CdMg3O4 (R3m)

CdMg3O4 was modelled from CdZn3O4 (R3m; itself made from ZnO by substitution) by replacing Zn by Mg.

We optimised the atoms and lattice with plane-wave r2SCAN in our DFT code, keeping the symmetry. We then ran the hybrid HSE06 (our DFT code) on the result. For comparison we relaxed it with PBEsol (our DFT code).

Computing times, on virtual CPUs of a shared AMD EPYC server
Method | k-points | One run
r2SCAN (our DFT code) | 13×13×13 | 3.2 min on 1 CPU
r2SCAN (VASP) | 13×13×13 | not given
PBEsol (our DFT code) | 13×13×13 | 2 min on 1 CPU
HISS (our DFT code) | 7×7×7 | 44 s on 4 CPUs
HSE06 (our DFT code) | 12×12×12 | 61 s on 16 CPUs
One run is the wall time to compute the 8-atom cell from scratch, at fixed geometry with those k-points, plus any analysis of its bands, orbitals and charges, which differs between methods.

Band gap (eV): r2SCAN gives 1.64, HSE06 gives 2.60, PBEsol gives 1.14
Formation energy (eV/atom): r2SCAN gives −2.381, PBEsol gives −2.194
Volume per atom (Å³): r2SCAN gives 12.89, PBEsol gives 12.91
Harmonic-mean electron mass (m_e): r2SCAN gives 0.382, HSE06 gives 0.404, PBEsol gives 0.309

In r2SCAN the gap is direct; the valence edge is mainly O p. The hybrid HISS in our DFT code disagrees on the band gap, giving 3.38 eV.

At 0 K, the machine-learned potential PET-OMat-S finds no imaginary vibration in a supercell of 32 atoms.

The crystal is trigonal (R3m). Its primitive cell in JSON:
{"lattice_angstrom": [[0.4852, -2.8082, 1.6453], [-0.4852, 2.8082, 1.6453], [-10.672, -2.8081, -1.6453]], "species": ["O", "O", "O", "O", "Mg", "Mg", "Mg", "Cd"], "fractional": [[0.6949, 0.3898, 0.0847], [0.4403, 0.8806, 0.3208], [0.1863, 0.3726, 0.5589], [0.931, 0.8619, 0.7929], [0.754, 0.508, 0.262], [0.4999, 0.9999, 0.4998], [0.246, 0.4919, 0.7379], [0.9976, 0.9953, 0.9929]]}